Tetragonal Nb2MnIn from first principles

The starting structure is a calculated one from the Alexandria database (agm001149833).

How was it computed?
VASP relaxed the cell in r2SCAN, with PBE PAW potentials (Mn_pv, Nb_sv, In_d), a 500 eV cutoff, Gaussian smearing of 0.1 eV. That geometry also served for the hybrid HSE06 (VASP). A copy was also relaxed with PBEsol (VASP).

Computing times, on virtual CPUs of a shared AMD EPYC server
Method | k-points | One run
r2SCAN (VASP) | 13×13×5 | not given
r2SCAN (GPAW) | 13×13×5 | 2.7 min on 6 CPUs
PBEsol (VASP) | 13×13×5 | not given
mTASK (VASP) | 13×13×5 | not given
revTPSS (VASP) | 13×13×5 | not given
HSE06 (VASP) | 10×10×4 | not given
PBEsol+DMFT (w2dynamics) | 18×18×8 | not given
One run is the wall time to compute the 4-atom cell from scratch, at fixed geometry with those k-points, plus any analysis of its bands, orbitals and charges, which differs between methods. HSE06 (VASP) takes its exact exchange from every second k-point along each axis. DMFT's k-points and times are for primitive cells, which can have fewer atoms, and one run covers its bands and all the iterations of its loop.

The properties listed below are for a state with no moment on Mn. The formation energy's elemental references include antiferromagnetic fcc Mn. The Fermi velocity is from interpolated bands, which at times puts it 10 to 20% too low. HSE06 tends to make a metal's bands too wide and its moments too large, so a GGA is often nearer to measurement. The density of states is a broadened average over interpolated bands, and can be 20% or more from the value at the Fermi level itself. The k-mesh alone can make changes of about 3% in the density of states, so its trend here is hardly resolved.

What does the calculation predict?
Property | r2SCAN | HSE06 | PBEsol
Formation energy (eV/atom) | 0.051 | n/a | −0.034
Volume per atom (Å³) | 16.99 | n/a | 16.57
Density of states at E_F (states/eV per atom) | 0.67 | 0.40 | 0.75
Mean Fermi velocity (10⁵ m/s) | 4.0 | 6.3 | 3.5

It has no band gap in r2SCAN, and the states at the Fermi level are mainly Nb d and Mn d. It has none in HSE06 either. Dynamical mean-field theory (PBEsol+DMFT in w2dynamics; U = 6 eV and J = 0.76 eV on Mn d; U = 3 eV and J = 0.48 eV on Nb d) describes the paramagnet at 600 K. Such results depend on U and J. The paramagnet is a Fermi liquid. It has a mass enhancement of 1.2 and no large unscreened d moment.

What is known of its stability?
At 0 K, the machine-learned potential MACE-MPA-0 finds it unstable, with imaginary vibration in a supercell of 64 atoms (down to 38i cm⁻¹). In r2SCAN it is unstable against its elements.

Where are the atoms?
data_Nb2MnIn
_symmetry_space_group_name_H-M 'P4/mmm'
_symmetry_Int_Tables_number 123
_cell_length_a 2.955
_cell_length_b 2.955
_cell_length_c 7.784
_cell_angle_alpha 90
_cell_angle_beta 90
_cell_angle_gamma 90
loop_
_atom_site_label
_atom_site_fract_x
_atom_site_fract_y
_atom_site_fract_z
Mn1 0.5 0.5 0
Nb1 0 0 0.2009
In1 0.5 0.5 0.5